Sc2Te2S (C2/c)

This crystal was derived from Sc2S3 (C2/c) by replacing 66.7% of the S by Te in an ordered pattern.

r2SCAN: meta-GGA DFT (our DFT code), gave the structure
HSE06: hybrid DFT (our DFT code), relaxed for itself
PBEsol: plane-wave DFT (our DFT code), relaxed for itself
HISS+SOC: hybrid DFT (our DFT code), relaxed for itself

Computing times, on virtual CPUs of a shared AMD EPYC server
Method | k-points | One run
r2SCAN (our DFT code) | 6×6×5 | 96 s on 1 CPU
r2SCAN (VASP) | 6×6×5 | not given
PBEsol (our DFT code) | 6×6×5 | 52 s on 1 CPU
LAK (VASP) | 6×6×5 | not given
TASK (VASP) | 6×6×5 | not given
HISS+SOC (our DFT code) | 3×3×3 | 2.1 min on 8 CPUs
HSE06 (our DFT code) | 3×3×3 | 51 s on 2 CPUs
One run is the wall time to compute the 10-atom cell from scratch, at fixed geometry with those k-points, plus any analysis of its bands, orbitals and charges, which differs between methods. Semilocal runs correct the energies, forces and stresses of HISS+SOC (our DFT code) and HSE06 (our DFT code) for a coarse k-mesh, and a single run's time leaves them out.

The formation energy's elemental references include the S8 molecule. HISS is a doubly range-separated hybrid on PBE, with exact exchange only at middle range. The HSE06 k-mesh is coarse, which can put its gap about 0.05 eV off. The density of states is a broadened average over interpolated bands, and can be 20% or more from the value at the Fermi level itself.

The crystal is monoclinic (C2/c). Its primitive cell in extended XYZ format, in Å:
10
Lattice="3.4132 -6.039 0.0679 3.4132 6.039 0.0679 -2.1495 0 6.417" pbc="T T T"
S 0.632 3.019 3.242
S 1.707 -3.019 0.034
Te 2.998 -0.97 6.454
Te 1.679 0.97 0.098
Te 0.604 -0.97 3.307
Te 4.073 0.97 3.246
Sc 1.801 -3.052 4.881
Sc 2.876 3.052 1.672
Sc 1.801 1.403 4.881
Sc 2.876 -1.403 1.672

Property | Method and value
Band gap (eV) | r2SCAN gives 0.17, HSE06 gives 0.51, PBEsol gives 0.00, HISS+SOC gives 0.65
Formation energy (eV/atom) | r2SCAN gives −1.615, HSE06 gives −1.601, PBEsol gives −1.404
Volume per atom (Å³) | r2SCAN gives 26.63, HSE06 gives 26.43, PBEsol gives 25.14, HISS+SOC gives 26.45
Density of states within 0.4 eV of E_F (states/eV per atom) | PBEsol gives 0.14

At 0 K, r2SCAN finds no imaginary vibration at the zone centre. Its r2SCAN energy of mixing from Sc2S3 and Sc2Te3 in the C2/c structure is +66 meV/atom.